Computed properties of Fe3CoPdCu (Amm2)

Fe3CoPdCu was derived from Fe3CoPdNi (Amm2; itself made from CoFe by substitution) by replacing Ni by Cu.

How was it computed?
PBEsol: plane-wave DFT (Quantum ESPRESSO), gave the structure
PET-OMat-S: machine-learned potential, relaxed for itself
r2SCAN: meta-GGA DFT (our DFT code), at the PBEsol geometry
PBE: plane-wave DFT (our DFT code), relaxed for itself

Computing times, on virtual CPUs of a shared Intel Xeon (Granite Rapids) server
Method | k-points | One run
PBEsol (Quantum ESPRESSO) | 10×11×11 | not given
PBE (our DFT code) | 10×11×11 | 60 s on 8 CPUs
r2SCAN (our DFT code) | 10×11×11 | 5 min on 4 CPUs
PET-OMat-S | n/a | under 1 s on 1 CPU
One run is the wall time to compute the 6-atom cell from scratch, at fixed geometry with those k-points, plus any analysis of its bands, orbitals and charges, which differs between methods.

The density of states is a broadened average over interpolated bands, and can be 20% or more from the value at the Fermi level itself. The spins were started parallel, and another order may lie lower.

Where are the atoms?
data_Fe3CoPdCu
_symmetry_space_group_name_H-M 'Amm2'
_symmetry_Int_Tables_number 38
_cell_length_a 3.644
_cell_length_b 3.643
_cell_length_c 10.64
_cell_angle_alpha 90
_cell_angle_beta 90
_cell_angle_gamma 90
loop_
_atom_site_label
_atom_site_fract_x
_atom_site_fract_y
_atom_site_fract_z
Fe1 0 0 0.0038
Fe2 0 0 0.3386
Fe3 0 0 0.6583
Co1 0.5 0 0.5041
Cu1 0.5 0 0.1637
Pd1 0.5 0 0.8314

What is known of its stability?
At 0 K, PET-OMat-S finds no imaginary vibration in a supercell of 48 atoms. In PBEsol it is unstable against its elements.

What does the calculation predict?
Property | PBEsol | PET-OMat-S | r2SCAN | PBE
Formation energy (eV/atom) | 0.051 | 0.041 | n/a | 0.044
Spin moment per atom (μB) | 1.65 | n/a | 1.77 | 1.67
Volume per atom (Å³) | 11.77 | 12.31 | n/a | 12.37
Bulk modulus (GPa) | n/a | 145 | n/a | n/a
Density of states at E_F (states/eV per atom) | 0.66 | n/a | 0.60 | 0.70

It has no band gap in PBEsol.